Relaxed structures: La4IrO7

Hydrostatic pressure was applied to La4IrO7. The atoms and the lattice relaxed at each pressure.

La4IrO7 (C2/m), relaxed in vdW-DF-cx (SIESTA):
{"group": "C2/m", "cell": {"a": 13.594, "b": 3.942, "c": 9.384, "beta": 133.17}, "sites": [["Ir", "2a", 0, 0, 0], ["La", "4i", 0.0842, 0.5, 0.385], ["La", "4i", 0.2497, 0.5, 0.1582], ["O", "2b", 0, 0.5, 0], ["O", "4i", 0.0886, 0, 0.8907], ["O", "4i", 0.1274, 0.5, 0.6912], ["O", "4i", 0.2064, 0, 0.5579]]}

La4IrO7 (C2/m), at 2 GPa, relaxed in r2SCAN (VASP):
{"group": "C2/m", "cell": {"a": 13.543, "b": 3.937, "c": 9.41, "beta": 133.08}, "sites": [["Ir", "2a", 0, 0, 0], ["La", "4i", 0.0843, 0.5, 0.3863], ["La", "4i", 0.2495, 0, 0.8401], ["O", "2b", 0, 0.5, 0], ["O", "4i", 0.09, 0, 0.892], ["O", "4i", 0.1272, 0.5, 0.6906], ["O", "4i", 0.2048, 0, 0.5565]]}

La4IrO7 (C2/m), at 2 GPa, relaxed in PBEsol (VASP):
{"group": "C2/m", "cell": {"a": 13.423, "b": 3.906, "c": 9.301, "beta": 132.99}, "sites": [["Ir", "2a", 0, 0, 0], ["La", "4i", 0.0845, 0.5, 0.3861], ["La", "4i", 0.2499, 0, 0.8412], ["O", "2b", 0, 0.5, 0], ["O", "4i", 0.0898, 0, 0.8913], ["O", "4i", 0.1273, 0.5, 0.69], ["O", "4i", 0.2054, 0, 0.5567]]}

La4IrO7 (C2/m), at 2 GPa, relaxed in vdW-DF-cx (SIESTA):
{"group": "C2/m", "cell": {"a": 13.549, "b": 3.931, "c": 9.309, "beta": 133.28}, "sites": [["Ir", "2a", 0, 0, 0], ["La", "4i", 0.0841, 0.5, 0.3845], ["La", "4i", 0.249, 0.5, 0.1566], ["O", "2b", 0, 0.5, 0], ["O", "4i", 0.0876, 0, 0.8887], ["O", "4i", 0.1278, 0.5, 0.6923], ["O", "4i", 0.207, 0, 0.5585]]}

La4IrO7 (C2/m), at 4 GPa, relaxed in r2SCAN (VASP):
{"group": "C2/m", "cell": {"a": 13.507, "b": 3.927, "c": 9.34, "beta": 133.23}, "sites": [["Ir", "2a", 0, 0, 0], ["La", "4i", 0.0842, 0.5, 0.3856], ["La", "4i", 0.2498, 0.5, 0.1583], ["O", "2b", 0, 0.5, 0], ["O", "4i", 0.0887, 0, 0.8899], ["O", "4i", 0.1277, 0.5, 0.6918], ["O", "4i", 0.2054, 0, 0.5573]]}

La4IrO7 (C2/m), at 4 GPa, relaxed in PBEsol (VASP):
{"group": "C2/m", "cell": {"a": 13.389, "b": 3.897, "c": 9.232, "beta": 133.14}, "sites": [["Ir", "2a", 0, 0, 0], ["La", "4i", 0.0843, 0.5, 0.3853], ["La", "4i", 0.2494, 0.5, 0.1571], ["O", "2b", 0, 0.5, 0], ["O", "4i", 0.0885, 0, 0.8891], ["O", "4i", 0.1277, 0.5, 0.6912], ["O", "4i", 0.206, 0, 0.5574]]}

La4IrO7 (C2/m), at 4 GPa, relaxed in vdW-DF-cx (SIESTA):
{"group": "C2/m", "cell": {"a": 13.457, "b": 3.921, "c": 9.247, "beta": 133.17}, "sites": [["Ir", "2a", 0, 0, 0], ["La", "4i", 0.0841, 0.5, 0.784], ["La", "4i", 0.2484, 0.5, 0.3416], ["O", "2b", 0, 0.5, 0], ["O", "4i", 0.0864, 0, 0.2862], ["O", "4i", 0.1282, 0.5, 0.5631], ["O", "4i", 0.2076, 0, 0.856]]}

La4IrO7 (C2/m), at 6 GPa, relaxed in r2SCAN (VASP):
{"group": "C2/m", "cell": {"a": 13.472, "b": 3.918, "c": 9.274, "beta": 133.36}, "sites": [["Ir", "2a", 0, 0, 0], ["La", "4i", 0.0842, 0.5, 0.3851], ["La", "4i", 0.2492, 0.5, 0.1566], ["O", "2b", 0, 0.5, 0], ["O", "4i", 0.0875, 0, 0.8879], ["O", "4i", 0.1281, 0.5, 0.693], ["O", "4i", 0.2061, 0, 0.5581]]}

La4IrO7 (C2/m), at 6 GPa, relaxed in PBEsol (VASP):
{"group": "C2/m", "cell": {"a": 13.356, "b": 3.888, "c": 9.167, "beta": 133.28}, "sites": [["Ir", "2a", 0, 0, 0], ["La", "4i", 0.0843, 0.5, 0.3848], ["La", "4i", 0.2487, 0.5, 0.1554], ["O", "2b", 0, 0.5, 0], ["O", "4i", 0.0873, 0, 0.887], ["O", "4i", 0.1282, 0.5, 0.6925], ["O", "4i", 0.2066, 0, 0.5582]]}

La4IrO7 (C2/m), at 6 GPa, relaxed in vdW-DF-cx (SIESTA):
{"group": "C2/m", "cell": {"a": 13.335, "b": 3.912, "c": 9.18, "beta": 132.89}, "sites": [["Ir", "2a", 0, 0, 0], ["La", "4i", 0.0841, 0.5, 0.7844], ["La", "4i", 0.2477, 0.5, 0.342], ["O", "2b", 0, 0.5, 0], ["O", "4i", 0.0854, 0, 0.286], ["O", "4i", 0.1286, 0.5, 0.5627], ["O", "4i", 0.2082, 0, 0.8565]]}

La4IrO7 (C2/m), at 8 GPa, relaxed in r2SCAN (VASP):
{"group": "C2/m", "cell": {"a": 13.394, "b": 3.91, "c": 9.213, "beta": 133.28}, "sites": [["Ir", "2a", 0, 0, 0], ["La", "4i", 0.0842, 0.5, 0.7837], ["La", "4i", 0.2486, 0.5, 0.342], ["O", "2b", 0, 0.5, 0], ["O", "4i", 0.0866, 0, 0.287], ["O", "4i", 0.1285, 0.5, 0.563], ["O", "4i", 0.2066, 0, 0.8547]]}

La4IrO7 (C2/m), at 8 GPa, relaxed in PBEsol (VASP):
{"group": "C2/m", "cell": {"a": 13.256, "b": 3.88, "c": 9.106, "beta": 133.1}, "sites": [["Ir", "2a", 0, 0, 0], ["La", "4i", 0.0842, 0.5, 0.784], ["La", "4i", 0.2481, 0.5, 0.3424], ["O", "2b", 0, 0.5, 0], ["O", "4i", 0.0862, 0, 0.2873], ["O", "4i", 0.1286, 0.5, 0.5636], ["O", "4i", 0.2071, 0, 0.8554]]}

La4IrO7 (C2/m), at 8 GPa, relaxed in vdW-DF-cx (SIESTA):
{"group": "C2/m", "cell": {"a": 13.241, "b": 3.904, "c": 9.127, "beta": 132.74}, "sites": [["Ir", "2a", 0, 0, 0], ["La", "4i", 0.0841, 0.5, 0.7846], ["La", "4i", 0.2473, 0.5, 0.3423], ["O", "2b", 0, 0.5, 0], ["O", "4i", 0.0848, 0, 0.2861], ["O", "4i", 0.1288, 0.5, 0.5626], ["O", "4i", 0.2086, 0, 0.8569]]}
